Trigonal AuAsTe2 from first principles

AuAsTe2 was derived from CuSbSe2 (R3m; itself made from CdSe by substitution) by replacing Se by Te, then replacing Cu by Li, then replacing Sb by As, then replacing Li by Au.

The geometry is from PBE (VASP, 520 eV cutoff) under symmetry constraints. Single-point runs followed with SCAN (GPAW). Values from the machine-learned potential PET-OMAD-S follow a separate relaxation.

Computing times, on virtual CPUs of a shared server
Method | k-points | One run
PBE (VASP) | 6×6×6 | not given
SCAN (GPAW) | 6×6×6 | 5 min on 2 CPUs
G0W0@PBE (VASP) | 3×3×3 | not given
PET-OMAD-S | n/a | under 1 s on 1 CPU
One run is the wall time to compute the 4-atom cell from scratch, at fixed geometry with those k-points, plus any analysis of its bands, orbitals and charges, which differs between methods.

A machine-learned potential finds that this structure, once disturbed, distorts and gains at least 52 meV per atom. Spin-orbit coupling is left out of the properties listed below, though the crystal holds Te.

Property | PBE | PET-OMAD-S | SCAN
Band gap (eV) | 0.23 | n/a | 0.06
Formation energy (eV/atom) | 0.061 | 0.175 | n/a
Volume per atom (Å³) | 32.19 | 30.50 | n/a
Bulk modulus (GPa) | n/a | 43 | n/a
Highest TO phonon at Γ (cm⁻¹) | 205 | 206 | n/a

The PBE gap is so narrow that the bands may be crossed or inverted. G0W0@LDA in the program ABINIT has no result, as it failed a test of convergence.

At 0 K, PBE finds almost no stiffness against one strain, though PBE in the program Quantum ESPRESSO finds no imaginary vibration at the zone centre. In PBE it is unstable against its elements.

The crystal is trigonal (R3m). Its primitive cell in extended XYZ format, in Å:
4
Lattice="2.3833 4.128 0 -2.3833 4.128 0 0 -2.752 6.5441" pbc="T T T"
Au 0 2.752 3.098
Te 0 2.752 5.907
Te 0 0 2.54
As 0 5.504 6.452